Monoclinic Sr4CdInSnSi from first principles

Sr4CdInSnSi was modelled from Sr2InSi (Amm2) by making a 1 + 1 superlattice of In and Cd (001) planes (on the ordered crystal's own axes), then replacing 50% of the Si by Sn in an ordered pattern.

The geometry is from r2SCAN (VASP, 450 eV cutoff) under symmetry constraints. Values from PBEsol (VASP) and the machine-learned potential PET-OMAD-S follow a separate relaxation.

Computing times, on virtual CPUs of a shared Intel Xeon server
Method | k-points | One run
r2SCAN (VASP) | 5×5×5 | not given
r2SCAN (GPAW) | 5×5×5 | 2.2 h on 8 CPUs
PBEsol (VASP) | 5×5×5 | not given
MS-B86bl (VASP) | 5×5×5 | not given
HSE06 (VASP) | 3×3×3 | not given
PET-OMAD-S | n/a | under 1 s on 1 CPU
One run is the wall time to compute the 16-atom cell from scratch, at fixed geometry with those k-points, plus any analysis of its bands, orbitals and charges, which differs between methods.

The crystal is monoclinic, Cm (No. 8), with a = 9.666 Å, b = 9.239 Å, c = 13.038 Å, β = 111.6°. Its sites are Sn 2a (0.470, 0, 0.4360), 2a (0.969, 0, 0.9385); Si 2a (0.963, 0, 0.4279), 2a (0.465, 0, 0.9296); Sr 4b (0.251, 0.249, 0.0019), 4b (0.250, 0.249, 0.4995), 2a (0.114, 0, 0.2255), 2a (0.608, 0, 0.2171), 2a (0.617, 0, 0.7219), 2a (0.100, 0, 0.7123); Cd 4b (0.399, 0.260, 0.2987); In 4b (0.396, 0.238, 0.7927).

Property | r2SCAN | PBEsol | PET-OMAD-S
Formation energy (eV/atom) | −0.542 | −0.464 | −0.468
Volume per atom (Å³) | 33.82 | 32.58 | 32.34
Bulk modulus (GPa) | n/a | n/a | 31

It has no band gap in r2SCAN.

At 0 K, PET-OMAD-S finds no imaginary vibration in a supercell of 64 atoms. Its r2SCAN energy of mixing from Sr4CdInSi2 and Sr4CdInSn2 in the Pmm2 structure is +6 meV/atom.